Crystal record: Sn3Pb3Ge6Si8 (Pm)

Sn3Pb3Ge6Si8 was modelled from Sn3Ge3Si4 (R3m; itself made from Si by substitution) by replacing 50% of the Sn by Pb in an ordered pattern.

How was it computed?
VASP relaxed the cell in PBE, with PBE PAW potentials (Si, Ge_d, Sn_d, Pb_d), a 500 eV cutoff, Gaussian smearing of 0.02 eV. A copy was also relaxed with the machine-learned potential PET-MAD-S 1.6.

Computing times, on virtual CPUs of a shared server
Method | k-points | One run
PBE (VASP) | 5×3×1 | 6.3 min on 4 CPUs
TPSS (VASP) | 5×3×1 | 7.5 min on 1 CPU
HSE06 (VASP) | 3×2×1 | 4.9 min on 2 CPUs
PET-MAD-S 1.6 | n/a | under 1 s on 1 CPU
One run is the wall time to compute the 20-atom cell from scratch, at fixed geometry with those k-points, plus any analysis of its bands, orbitals and charges, which differs between methods.

Where are the atoms?
The crystal is monoclinic (Pm). Its primitive cell in POSCAR format:
Sn3Pb3Ge6Si8
1.0
-2.1229 -3.677 0
6.3247 -3.6516 0.0109
-2.0858 1.2042 17.2381
Si Ge Pb Sn
8 6 3 3
Direct
0 0.945 0.8507
0.5 0.4534 0.8462
0 0.1501 0.4485
0.5 0.6486 0.4503
0 0.11 0.3123
0.5 0.5995 0.314
0.5 0.8518 0.0572
0 0.3533 0.0608
0.5 0.0505 0.6335
0 0.5394 0.6345
0.5 0.9972 0.4891
0 0.4955 0.4906
0 0.6997 0.0978
0.5 0.1996 0.1009
0 0.3026 0.9044
0 0.8981 0.6956
0 0.7528 0.2576
0.5 0.8002 0.9038
0.5 0.4001 0.6945
0.5 0.2524 0.2579

What does the calculation predict?
Property | Method and value
Formation energy (eV/atom) | PBE gives 0.223, PET-MAD-S 1.6 gives 0.210
Volume per atom (Å³) | PBE gives 26.73, PET-MAD-S 1.6 gives 26.11
Bulk modulus (GPa) | PET-MAD-S 1.6 gives 59

It has no band gap in PBE. The tight-binding model GFN1-xTB has no result, as it failed a test of convergence.

What is known of its stability?
At 0 K, PET-MAD-S 1.6 finds no imaginary vibration in a supercell of 40 atoms. In PBE it is unstable against its elements.